Orthorhombic Ca2MgAs from first principles

This crystal was derived from Ca2ZnAs (Amm2) by replacing Zn by Mg.

We optimised the atoms and lattice with plane-wave r2SCAN in our DFT code, keeping the symmetry. For comparison we relaxed it with PBEsol (our DFT code).

Computing times, on virtual CPUs of a shared AMD EPYC server
Method | k-points | One run
r2SCAN (our DFT code) | 10×10×10 | 86 s on 1 CPU
PBEsol (our DFT code) | 10×10×10 | 54 s on 1 CPU
r2SCAN-L (VASP) | 10×10×10 | not given
LAK (VASP) | 10×10×10 | not given
HSE06 (our DFT code) | 10×10×10 | 77 s on 8 CPUs
One run is the wall time to compute the 4-atom cell from scratch, at fixed geometry with those k-points, plus any analysis of its bands, orbitals and charges, which differs between methods.

The plasma energy is the unscreened one, from the bands' slopes on the Fermi surface, which was sampled on a fine grid of its own, and not on the k-mesh. It is not the plasmon's energy, which is shifted by transitions between bands. Among metals that have been measured, Drude fits to optical data mostly come within 10% of such values for simple and noble metals. They are up to about 40% lower for transition metals and their compounds, and lower still for strongly correlated ones. The mean over directions is a root mean square. The resistivity is only the part that phonons cause in a perfect, ordered crystal, by the Boltzmann equation with harmonic phonons and no thermal expansion. In tests, half of 74 compounds measured 1.1 to 2 times r2SCAN's value, or 1.2 to 2.1 times PBEsol's, in part from their defects. A quarter measured more, carbides often several times as much, and a few about a third less than was computed. The mean over directions is the inverse of the mean conductivity, and is near a polycrystal's value.

The crystal is orthorhombic (Amm2). Its primitive cell in extended XYZ format, in Å:
4
Lattice="4.2185 0 0 0 2.24 5.8591 0 -2.24 5.8591" pbc="T T T"
Ca 0 0 0.004
Ca 2.109 0 8.284
Mg 0 0 3.492
As 2.109 0 5.192

At 0 K, PBEsol finds no imaginary vibration in a supercell of 108 atoms.

Property | r2SCAN | PBEsol
Formation energy (eV/atom) | −0.741 | −0.643
Volume per atom (Å³) | 27.68 | 26.90
Resistivity from phonons at 300 K (mean over directions), in μΩ cm | n/a | 40.2
Drude plasma energy (mean over directions), in eV | 2.58 | 2.57

It has no band gap in r2SCAN. It has none in HSE06 either.